Relaxed structures: Rb2SrCd2S4

Biaxial strain was applied to Rb2SrCd2S4 in the (001) plane. Positive strain is tensile. Indices refer to the conventional cell of the ordered crystal (C2/m). The atoms and the rest of the lattice relaxed, so that the only stress is the imposed one.

Rb2SrCd2S4 (C2/m), relaxed in PBEsol:
{"group": "C2/m", "cell": {"a": 16.021, "b": 4.214, "c": 7.887, "beta": 109.57}, "sites": [["Cd", "4i", 0.1705, 0.5, 0.9777], ["Rb", "4i", 0.1231, 0, 0.5444], ["S", "4i", 0.0204, 0.5, 0.7566], ["S", "4i", 0.2071, 0, 0.1784], ["Sr", "2a", 0, 0, 0]]}

Rb2SrCd2S4 (C2/m), relaxed in r2SCAN+D3(BJ):
{"group": "C2/m", "cell": {"a": 16.085, "b": 4.237, "c": 7.907, "beta": 109.66}, "sites": [["Cd", "4i", 0.1706, 0.5, 0.9784], ["Rb", "4i", 0.1237, 0, 0.5422], ["S", "4i", 0.0205, 0.5, 0.7568], ["S", "4i", 0.2076, 0, 0.1799], ["Sr", "2a", 0, 0, 0]]}

Rb2SrCd2S4 (C2/m), -2% biaxial strain in the (001) plane, relaxed in r2SCAN:
{"group": "C2/m", "cell": {"a": 15.915, "b": 4.181, "c": 8.058, "beta": 109.2}, "sites": [["Cd", "4i", 0.1705, 0.5, 0.9762], ["Rb", "4i", 0.1237, 0, 0.5412], ["S", "4i", 0.0203, 0.5, 0.7571], ["S", "4i", 0.2067, 0, 0.1786], ["Sr", "2a", 0, 0, 0]]}

Rb2SrCd2S4 (C2/m), -2% biaxial strain in the (001) plane, relaxed in PBEsol:
{"group": "C2/m", "cell": {"a": 15.7, "b": 4.13, "c": 7.952, "beta": 109.09}, "sites": [["Cd", "4i", 0.1705, 0.5, 0.9764], ["Rb", "4i", 0.1238, 0, 0.5429], ["S", "4i", 0.0197, 0.5, 0.7547], ["S", "4i", 0.2064, 0, 0.1809], ["Sr", "2a", 0, 0, 0]]}

Rb2SrCd2S4 (C2/m), -2% biaxial strain in the (001) plane, relaxed in r2SCAN+D3(BJ):
{"group": "C2/m", "cell": {"a": 15.763, "b": 4.152, "c": 7.976, "beta": 109.13}, "sites": [["Cd", "4i", 0.1704, 0.5, 0.977], ["Rb", "4i", 0.1245, 0, 0.541], ["S", "4i", 0.0198, 0.5, 0.755], ["S", "4i", 0.2069, 0, 0.1821], ["Sr", "2a", 0, 0, 0]]}

Rb2SrCd2S4 (C2/m), -1% biaxial strain in the (001) plane, relaxed in r2SCAN:
{"group": "C2/m", "cell": {"a": 16.078, "b": 4.224, "c": 8.027, "beta": 109.47}, "sites": [["Cd", "4i", 0.1705, 0.5, 0.9769], ["Rb", "4i", 0.1233, 0, 0.542], ["S", "4i", 0.0207, 0.5, 0.7581], ["S", "4i", 0.207, 0, 0.1775], ["Sr", "2a", 0, 0, 0]]}

Rb2SrCd2S4 (C2/m), -1% biaxial strain in the (001) plane, relaxed in PBEsol:
{"group": "C2/m", "cell": {"a": 15.86, "b": 4.172, "c": 7.919, "beta": 109.33}, "sites": [["Cd", "4i", 0.1705, 0.5, 0.9771], ["Rb", "4i", 0.1234, 0, 0.5435], ["S", "4i", 0.02, 0.5, 0.7556], ["S", "4i", 0.2068, 0, 0.1797], ["Sr", "2a", 0, 0, 0]]}

Rb2SrCd2S4 (C2/m), -1% biaxial strain in the (001) plane, relaxed in r2SCAN+D3(BJ):
{"group": "C2/m", "cell": {"a": 15.924, "b": 4.195, "c": 7.941, "beta": 109.4}, "sites": [["Cd", "4i", 0.1705, 0.5, 0.9777], ["Rb", "4i", 0.1241, 0, 0.5416], ["S", "4i", 0.0201, 0.5, 0.7559], ["S", "4i", 0.2073, 0, 0.181], ["Sr", "2a", 0, 0, 0]]}

Rb2SrCd2S4 (C2/m), +1% biaxial strain in the (001) plane, relaxed in r2SCAN:
{"group": "C2/m", "cell": {"a": 16.403, "b": 4.309, "c": 7.968, "beta": 110.03}, "sites": [["Cd", "4i", 0.1707, 0.5, 0.9781], ["Rb", "4i", 0.1226, 0, 0.544], ["S", "4i", 0.0213, 0.5, 0.7602], ["S", "4i", 0.2078, 0, 0.1748], ["Sr", "2a", 0, 0, 0]]}

Rb2SrCd2S4 (C2/m), +1% biaxial strain in the (001) plane, relaxed in PBEsol:
{"group": "C2/m", "cell": {"a": 16.18, "b": 4.256, "c": 7.857, "beta": 109.82}, "sites": [["Cd", "4i", 0.1706, 0.5, 0.9783], ["Rb", "4i", 0.1227, 0, 0.5454], ["S", "4i", 0.0207, 0.5, 0.7577], ["S", "4i", 0.2075, 0, 0.177], ["Sr", "2a", 0, 0, 0]]}

Rb2SrCd2S4 (C2/m), +1% biaxial strain in the (001) plane, relaxed in r2SCAN+D3(BJ):
{"group": "C2/m", "cell": {"a": 16.246, "b": 4.279, "c": 7.875, "beta": 109.93}, "sites": [["Cd", "4i", 0.1707, 0.5, 0.979], ["Rb", "4i", 0.1234, 0, 0.5431], ["S", "4i", 0.0208, 0.5, 0.7578], ["S", "4i", 0.208, 0, 0.1787], ["Sr", "2a", 0, 0, 0]]}

Rb2SrCd2S4 (C2/m), +2% biaxial strain in the (001) plane, relaxed in r2SCAN:
{"group": "C2/m", "cell": {"a": 16.565, "b": 4.352, "c": 7.943, "beta": 110.32}, "sites": [["Cd", "4i", 0.1708, 0.5, 0.9786], ["Rb", "4i", 0.1223, 0, 0.5453], ["S", "4i", 0.0216, 0.5, 0.7613], ["S", "4i", 0.2081, 0, 0.1733], ["Sr", "2a", 0, 0, 0]]}

Rb2SrCd2S4 (C2/m), +2% biaxial strain in the (001) plane, relaxed in PBEsol:
{"group": "C2/m", "cell": {"a": 16.341, "b": 4.298, "c": 7.828, "beta": 110.07}, "sites": [["Cd", "4i", 0.1706, 0.5, 0.9788], ["Rb", "4i", 0.1224, 0, 0.5466], ["S", "4i", 0.0211, 0.5, 0.7588], ["S", "4i", 0.2078, 0, 0.1755], ["Sr", "2a", 0, 0, 0]]}

Rb2SrCd2S4 (C2/m), +2% biaxial strain in the (001) plane, relaxed in r2SCAN+D3(BJ):
{"group": "C2/m", "cell": {"a": 16.407, "b": 4.322, "c": 7.844, "beta": 110.2}, "sites": [["Cd", "4i", 0.1707, 0.5, 0.9796], ["Rb", "4i", 0.1231, 0, 0.5441], ["S", "4i", 0.0211, 0.5, 0.7589], ["S", "4i", 0.2083, 0, 0.1774], ["Sr", "2a", 0, 0, 0]]}

Rb2SrCd2S4 (C2/m), +2% biaxial strain in the (001) plane, other dimensions held, relaxed in r2SCAN:
{"group": "C2/m", "cell": {"a": 16.565, "b": 4.352, "c": 8.015, "beta": 110.11}, "sites": [["Cd", "4i", 0.1708, 0.5, 0.9779], ["Rb", "4i", 0.122, 0, 0.5453], ["S", "4i", 0.0218, 0.5, 0.7624], ["S", "4i", 0.2076, 0, 0.1714], ["Sr", "2a", 0, 0, 0]]}

Rb2SrCd2S4 (C2/m), +2% biaxial strain in the (001) plane, other dimensions held, relaxed in PBEsol:
{"group": "C2/m", "cell": {"a": 16.341, "b": 4.298, "c": 7.905, "beta": 109.92}, "sites": [["Cd", "4i", 0.1706, 0.5, 0.978], ["Rb", "4i", 0.1221, 0, 0.5467], ["S", "4i", 0.0212, 0.5, 0.7599], ["S", "4i", 0.2074, 0, 0.1734], ["Sr", "2a", 0, 0, 0]]}

Rb2SrCd2S4 (C2/m), +2% biaxial strain in the (001) plane, other dimensions held, relaxed in r2SCAN+D3(BJ):
{"group": "C2/m", "cell": {"a": 16.407, "b": 4.322, "c": 7.925, "beta": 110.01}, "sites": [["Cd", "4i", 0.1707, 0.5, 0.9787], ["Rb", "4i", 0.1228, 0, 0.5439], ["S", "4i", 0.0213, 0.5, 0.76], ["S", "4i", 0.2078, 0, 0.1753], ["Sr", "2a", 0, 0, 0]]}
